Relaxed structures: MgCu5

One point defect at a time was put into MgCu5: Cu vacancy (6-fold site); Mg-on-Cu antisite (6-fold site). The perfect cell has 48 atoms. Its lattice was held, and the atoms relaxed.

MgCu5 (F-43m), relaxed in r2SCAN+D4:
{"group": "F-43m", "cell": {"a": 6.753}, "sites": [["Cu", "4c", 0.25, 0.25, 0.25], ["Cu", "16e", 0.1247, 0.1247, 0.6247], ["Mg", "4a", 0, 0, 0]]}

A neutral Cu vacancy (6-fold site) in MgCu5 (F-43m), 48-atom cell, relaxed in r2SCAN:
{"group": "R3m", "cell": {"a": 9.592, "c": 23.497}, "sites": [["Cu", "3a", 0, 0, 0.1262], ["Cu", "3a", 0, 0, 0.6245], ["Cu", "3a", 0, 0, 0.8121], ["Cu", "9b", 0.0007, 0.5004, 0.8124], ["Cu", "9b", 0.0022, 0.5011, 0.1245], ["Cu", "9b", 0.0056, 0.5028, 0.6248], ["Cu", "9b", 0.082, 0.1641, 0.2332], ["Cu", "9b", 0.0832, 0.1663, 0.7293], ["Cu", "9b", 0.1655, 0.0827, 0.3927], ["Cu", "9b", 0.1668, 0.3336, 0.6456], ["Cu", "9b", 0.1672, 0.0836, 0.8954], ["Cu", "18c", 0.0009, 0.2513, 0.0624], ["Cu", "18c", 0.0828, 0.416, 0.2294], ["Mg", "3a", 0, 0, 0.0007], ["Mg", "3a", 0, 0, 0.4984], ["Mg", "9b", 0.0011, 0.5005, 0.9999], ["Mg", "9b", 0.1681, 0.3362, 0.8339]]}

A neutral Cu vacancy (6-fold site) in MgCu5 (F-43m), 48-atom cell, relaxed in PBEsol:
{"group": "R3m", "cell": {"a": 9.559, "c": 23.414}, "sites": [["Cu", "3a", 0, 0, 0.1262], ["Cu", "3a", 0, 0, 0.6245], ["Cu", "3a", 0, 0, 0.8121], ["Cu", "9b", 0.0008, 0.5004, 0.8124], ["Cu", "9b", 0.0018, 0.5009, 0.1245], ["Cu", "9b", 0.0058, 0.5029, 0.6247], ["Cu", "9b", 0.0821, 0.1641, 0.2336], ["Cu", "9b", 0.0832, 0.1663, 0.7292], ["Cu", "9b", 0.1656, 0.0828, 0.3925], ["Cu", "9b", 0.1668, 0.3336, 0.6456], ["Cu", "9b", 0.1673, 0.0836, 0.8954], ["Cu", "18c", 0.0009, 0.2512, 0.0625], ["Cu", "18c", 0.0829, 0.4161, 0.2293], ["Mg", "3a", 0, 0, 0.0007], ["Mg", "3a", 0, 0, 0.4982], ["Mg", "9b", 0.0012, 0.5006, 0.9999], ["Mg", "9b", 0.1681, 0.3362, 0.8339]]}

A neutral Cu vacancy (6-fold site) in MgCu5 (F-43m), 48-atom cell, relaxed in r2SCAN+D4:
{"group": "R3m", "cell": {"a": 9.551, "c": 23.394}, "sites": [["Cu", "3a", 0, 0, 0.1262], ["Cu", "3a", 0, 0, 0.6245], ["Cu", "3a", 0, 0, 0.8122], ["Cu", "9b", 0.0006, 0.5003, 0.8124], ["Cu", "9b", 0.0021, 0.501, 0.1245], ["Cu", "9b", 0.0049, 0.5024, 0.6248], ["Cu", "9b", 0.082, 0.1641, 0.2337], ["Cu", "9b", 0.0832, 0.1663, 0.7293], ["Cu", "9b", 0.1655, 0.0827, 0.3922], ["Cu", "9b", 0.1668, 0.3335, 0.6456], ["Cu", "9b", 0.1672, 0.0836, 0.8954], ["Cu", "18c", 0.0009, 0.2513, 0.0624], ["Cu", "18c", 0.0829, 0.4161, 0.2293], ["Mg", "3a", 0, 0, 0.0007], ["Mg", "3a", 0, 0, 0.4981], ["Mg", "9b", 0.0006, 0.5003, 0.9999], ["Mg", "9b", 0.1682, 0.3364, 0.8339]]}

A neutral Mg-on-Cu antisite (6-fold site) in MgCu5 (F-43m), 48-atom cell, relaxed in r2SCAN:
{"group": "R3m", "cell": {"a": 9.592, "c": 23.497}, "sites": [["Cu", "3a", 0, 0, 0.1246], ["Cu", "3a", 0, 0, 0.6244], ["Cu", "3a", 0, 0, 0.8131], ["Cu", "9b", 0.0001, 0.5, 0.3128], ["Cu", "9b", 0.0008, 0.5004, 0.1252], ["Cu", "9b", 0.0055, 0.5028, 0.6246], ["Cu", "9b", 0.0833, 0.1665, 0.7303], ["Cu", "9b", 0.0834, 0.1668, 0.2249], ["Cu", "9b", 0.167, 0.0835, 0.3968], ["Cu", "9b", 0.1671, 0.0836, 0.8964], ["Cu", "9b", 0.169, 0.3381, 0.1454], ["Cu", "18c", 0.0002, 0.2506, 0.5631], ["Cu", "18c", 0.0007, 0.2504, 0.0627], ["Mg", "3a", 0, 0, 0.0008], ["Mg", "3a", 0, 0, 0.3102], ["Mg", "3a", 0, 0, 0.501], ["Mg", "9b", 0.0013, 0.5006, 0.4999], ["Mg", "9b", 0.1723, 0.3446, 0.3343]]}

A neutral Mg-on-Cu antisite (6-fold site) in MgCu5 (F-43m), 48-atom cell, relaxed in PBEsol:
{"group": "R3m", "cell": {"a": 9.559, "c": 23.414}, "sites": [["Cu", "3a", 0, 0, 0.1246], ["Cu", "3a", 0, 0, 0.6243], ["Cu", "3a", 0, 0, 0.8132], ["Cu", "9b", 0.0003, 0.5002, 0.3128], ["Cu", "9b", 0.001, 0.5005, 0.1252], ["Cu", "9b", 0.0064, 0.5032, 0.6246], ["Cu", "9b", 0.0832, 0.1665, 0.7304], ["Cu", "9b", 0.0833, 0.1667, 0.2248], ["Cu", "9b", 0.1669, 0.0835, 0.3968], ["Cu", "9b", 0.1671, 0.0836, 0.8964], ["Cu", "9b", 0.1691, 0.3383, 0.1453], ["Cu", "18c", 0.0002, 0.2507, 0.5631], ["Cu", "18c", 0.0007, 0.2505, 0.0627], ["Mg", "3a", 0, 0, 0.0009], ["Mg", "3a", 0, 0, 0.3101], ["Mg", "3a", 0, 0, 0.501], ["Mg", "9b", 0.0013, 0.5006, 0.4998], ["Mg", "9b", 0.1724, 0.3448, 0.3343]]}

A neutral Mg-on-Cu antisite (6-fold site) in MgCu5 (F-43m), 48-atom cell, relaxed in r2SCAN+D4:
{"group": "R3m", "cell": {"a": 9.551, "c": 23.394}, "sites": [["Cu", "3a", 0, 0, 0.1246], ["Cu", "3a", 0, 0, 0.6245], ["Cu", "3a", 0, 0, 0.813], ["Cu", "9b", 0.0008, 0.5004, 0.1252], ["Cu", "9b", 0.005, 0.5025, 0.6246], ["Cu", "9b", 0.0833, 0.1665, 0.7303], ["Cu", "9b", 0.0834, 0.1668, 0.225], ["Cu", "9b", 0.1667, 0.3334, 0.6461], ["Cu", "9b", 0.167, 0.0835, 0.3967], ["Cu", "9b", 0.1671, 0.0836, 0.8963], ["Cu", "9b", 0.169, 0.338, 0.1454], ["Cu", "18c", 0.0003, 0.2506, 0.5631], ["Cu", "18c", 0.0007, 0.2504, 0.0627], ["Mg", "3a", 0, 0, 0.0007], ["Mg", "3a", 0, 0, 0.3102], ["Mg", "3a", 0, 0, 0.501], ["Mg", "9b", 0.0012, 0.5006, 0.4999], ["Mg", "9b", 0.1721, 0.3443, 0.3342]]}
